Relaxed structures: LaNi2Ga

In LaNi2Ga, every Ni atom was replaced by Co, Cu or Pd. Each began in the structure of LaNi2Ga, and the atoms and the lattice relaxed within its symmetry.

LaNi2Ga (R-3m), relaxed in AM05 (VASP):
{"group": "R-3m", "cell": {"a": 4.151, "c": 14.202}, "sites": [["Ga", "3b", 0, 0, 0.5], ["La", "3a", 0, 0, 0], ["Ni", "6c", 0, 0, 0.1965]]}

LaNi2Ga (R-3m), relaxed in r2SCAN-L (VASP):
{"group": "R-3m", "cell": {"a": 4.179, "c": 14.512}, "sites": [["Ga", "3b", 0, 0, 0.5], ["La", "3a", 0, 0, 0], ["Ni", "6c", 0, 0, 0.1965]]}

LaCo2Ga (R-3m), spin-polarized, relaxed in PBEsol (our DFT code):
{"group": "R-3m", "cell": {"a": 4.169, "c": 14.172}, "sites": [["Co", "6c", 0, 0, 0.1818], ["Ga", "3b", 0, 0, 0.5], ["La", "3a", 0, 0, 0]]}

LaCo2Ga (R-3m), spin-polarized, relaxed in AM05 (VASP):
{"group": "R-3m", "cell": {"a": 4.163, "c": 14.141}, "sites": [["Co", "6c", 0, 0, 0.1828], ["Ga", "3b", 0, 0, 0.5], ["La", "3a", 0, 0, 0]]}

LaCo2Ga (R-3m), spin-polarized, relaxed in HSE06 (our DFT code):
{"group": "R-3m", "cell": {"a": 4.279, "c": 15.56}, "sites": [["Co", "6c", 0, 0, 0.1862], ["Ga", "3b", 0, 0, 0.5], ["La", "3a", 0, 0, 0]]}

LaCu2Ga (R-3m), relaxed in PBEsol (our DFT code):
{"group": "R-3m", "cell": {"a": 4.199, "c": 14.828}, "sites": [["Cu", "6c", 0, 0, 0.199], ["Ga", "3b", 0, 0, 0.5], ["La", "3a", 0, 0, 0]]}

LaCu2Ga (R-3m), relaxed in r2SCAN-L (VASP):
{"group": "R-3m", "cell": {"a": 4.242, "c": 15.023}, "sites": [["Cu", "6c", 0, 0, 0.1996], ["Ga", "3b", 0, 0, 0.5], ["La", "3a", 0, 0, 0]]}

LaCu2Ga (R-3m), relaxed in HSE06 (our DFT code):
{"group": "R-3m", "cell": {"a": 4.323, "c": 14.711}, "sites": [["Cu", "6c", 0, 0, 0.1997], ["Ga", "3b", 0, 0, 0.5], ["La", "3a", 0, 0, 0]]}

LaPd2Ga (R-3m), relaxed in AM05 (VASP):
{"group": "R-3m", "cell": {"a": 4.385, "c": 14.451}, "sites": [["Ga", "3b", 0, 0, 0.5], ["La", "3a", 0, 0, 0], ["Pd", "6c", 0, 0, 0.2091]]}

LaPd2Ga (R-3m), relaxed in r2SCAN-L (VASP):
{"group": "R-3m", "cell": {"a": 4.438, "c": 14.707}, "sites": [["Ga", "3b", 0, 0, 0.5], ["La", "3a", 0, 0, 0], ["Pd", "6c", 0, 0, 0.2094]]}

LaPd2Ga (R-3m), held on the lattice of LaNi2Ga, relaxed in r2SCAN (our DFT code):
{"group": "R-3m", "cell": {"a": 4.17, "c": 14.509}, "sites": [["Ga", "3b", 0, 0, 0.5], ["La", "3a", 0, 0, 0], ["Pd", "6c", 0, 0, 0.2149]]}

LaPd2Ga (R-3m), held on the lattice of LaNi2Ga, relaxed in PBEsol (our DFT code):
{"group": "R-3m", "cell": {"a": 4.148, "c": 14.231}, "sites": [["Ga", "3b", 0, 0, 0.5], ["La", "3a", 0, 0, 0], ["Pd", "6c", 0, 0, 0.216]]}

LaPd2Ga (R-3m), held on the lattice of LaNi2Ga, relaxed in AM05 (VASP):
{"group": "R-3m", "cell": {"a": 4.152, "c": 14.198}, "sites": [["Ga", "3b", 0, 0, 0.5], ["La", "3a", 0, 0, 0], ["Pd", "6c", 0, 0, 0.2156]]}

LaPd2Ga (R-3m), held on the lattice of LaNi2Ga, relaxed in r2SCAN-L (VASP):
{"group": "R-3m", "cell": {"a": 4.179, "c": 14.515}, "sites": [["Ga", "3b", 0, 0, 0.5], ["La", "3a", 0, 0, 0], ["Pd", "6c", 0, 0, 0.2157]]}

LaPd2Ga (R-3m), held on the lattice of LaNi2Ga, relaxed in HSE06 (our DFT code):
{"group": "R-3m", "cell": {"a": 4.204, "c": 14.208}, "sites": [["Ga", "3b", 0, 0, 0.5], ["La", "3a", 0, 0, 0], ["Pd", "6c", 0, 0, 0.2146]]}
